Relaxed structures: ZrNbCN

Films of ZrNbCN with (11-20) faces were cut to different thicknesses. Each has the bulk's composition, and bare surfaces. The in-plane lattice was held at the bulk's, and all atoms relaxed.

The (11-20) surface of ZrNbCN (R3m), 4.8 Å film, relaxed in PBEsol (VASP):
12
Lattice="5.5365 0.0001 0 -1.8329 5.2041 0 0 0 16.1855" pbc="T T F"
C -0.765 2.563 6.471
N 2.707 0.012 6.589
Zr 2.662 3.947 6.58
Nb 0.977 1.299 6.733
Zr 3.703 1.327 8.093
N 1.834 2.632 8.093
Nb -0.046 3.844 8.093
C -1.819 5.176 8.093
Nb 0.977 1.299 9.453
N 2.707 0.012 9.597
Zr 2.662 3.947 9.606
C -0.765 2.563 9.714

The (11-20) surface of ZrNbCN (R3m), 6.4 Å film, relaxed in PBEsol (VASP):
16
Lattice="5.5365 0.0001 0 -1.8329 5.2041 0 0 0 17.7783" pbc="T T F"
C -0.772 2.568 6.501
N 2.695 0.019 6.596
Zr 2.696 3.928 6.579
Nb 0.963 1.304 6.762
N 1.831 2.629 8.037
Nb -0.044 3.881 8.002
C -1.808 5.185 8.03
Zr 3.717 1.303 8.053
N 2.748 0.027 9.742
C -0.892 2.583 9.748
Zr 2.801 3.905 9.726
Nb 0.872 1.279 9.777
Nb 0.046 3.906 11.016
Zr 3.613 1.326 11.199
N 1.779 2.621 11.182
C -1.689 5.17 11.278

The (11-20) surface of ZrNbCN (R3m), 8.0 Å film, relaxed in PBEsol (VASP):
20
Lattice="5.5365 0.0001 0 -1.8329 5.2041 0 0 0 19.371" pbc="T T F"
C -0.811 2.581 6.507
N 2.696 0.027 6.576
Zr 2.696 3.919 6.585
Nb 0.984 1.276 6.767
Nb -0.036 3.854 7.948
Zr 3.703 1.298 8.037
N 1.822 2.61 8.068
C -1.797 5.197 8.051
N 2.748 0.017 9.686
Nb 0.892 1.352 9.686
C -0.847 2.629 9.686
Zr 2.804 3.915 9.686
Zr 3.703 1.298 11.334
N 1.822 2.61 11.303
C -1.797 5.197 11.32
Nb -0.036 3.854 11.424
Nb 0.984 1.276 12.604
N 2.696 0.027 12.795
Zr 2.696 3.919 12.786
C -0.811 2.581 12.864

The (11-20) surface of ZrNbCN (R3m), 9.6 Å film, relaxed in PBEsol (VASP):
24
Lattice="5.5365 0.0001 0 -1.8329 5.2041 0 0 0 20.9638" pbc="T T F"
C -0.805 2.574 6.498
N 2.687 0.029 6.584
Zr 2.701 3.923 6.588
Nb 0.976 1.284 6.754
Zr 3.704 1.3 8.04
Nb -0.04 3.852 7.966
N 1.835 2.628 8.061
C -1.807 5.184 8.055
Nb 0.898 1.315 9.631
C -0.852 2.629 9.689
Zr 2.804 3.911 9.681
N 0.9 5.197 9.711
C 0.065 0.027 11.274
Zr 3.72 1.309 11.283
N 1.817 2.595 11.253
Nb -0.018 3.917 11.333
N 2.751 0.026 12.902
C -0.891 2.582 12.909
Zr 2.787 3.902 12.924
Nb 0.877 1.25 12.998
Nb 0.059 3.886 14.21
Zr 3.618 1.321 14.376
N 1.77 2.631 14.38
C -1.722 5.176 14.465
